Computed properties of La2WS6 (R-3)

The starting structure is that of La2WO6 (R-3), with O replaced by S.

GPAW relaxed the cell in PBE, with GPAW's PBE PAW data sets, plane waves to 500 eV, Gaussian smearing of 0.1 eV. A copy was also relaxed with the machine-learned potential PET-OMAD-S.

Computing times, on virtual CPUs of a shared server
Method | k-points | One run
PBE (GPAW) | 6×6×6 | 3.9 min on 4 CPUs
rSCAN (VASP) | 6×6×6 | not given
PET-OMAD-S | n/a | under 1 s on 1 CPU
One run is the wall time to compute the 9-atom cell from scratch, at fixed geometry with those k-points, plus any analysis of its bands, orbitals and charges, which differs between methods.

A machine-learned potential finds that this structure, once disturbed, distorts and gains at least 45 meV per atom. The density of states is a broadened average over interpolated bands, and can be 20% or more from the value at the Fermi level itself. The orbitals' densities at the program's own Fermi level add up to more than the PBE density of states. Two such values in three are over 10% too low, and some by half. The formation energy's elemental references include the S8 molecule.

Property | PBE | PET-OMAD-S
Formation energy (eV/atom) | −1.290 | −1.191
Volume per atom (Å³) | 22.41 | 22.57
Bulk modulus (GPa) | n/a | 29
Density of states at E_F (states/eV per atom) | 0.14 | n/a
Shear modulus (GPa) | n/a | 11
Highest phonon at Γ (cm⁻¹) | n/a | 367

It has no band gap in PBE, and the states at the Fermi level are mainly W d and S p. Local-orbital optB88-vdW in the program CP2K disagrees on the bulk modulus, giving 61 GPa.

At 0 K, local-orbital optB88-vdW in the program CP2K finds it unstable, with imaginary vibration at the zone centre (down to 159i cm⁻¹).

The crystal is trigonal (R-3). Its primitive cell in fractional coordinates:
a, b, c = 6.342, 6.342, 6.342 Å; α, β, γ = 65.44°, 65.44°, 65.44°
S 0.7707 0.3354 0.1626
S 0.1626 0.7707 0.3354
S 0.3354 0.1626 0.7707
S 0.2293 0.6646 0.8374
S 0.6646 0.8374 0.2293
S 0.8374 0.2293 0.6646
La 0.735 0.735 0.735
La 0.265 0.265 0.265
W 0 0 0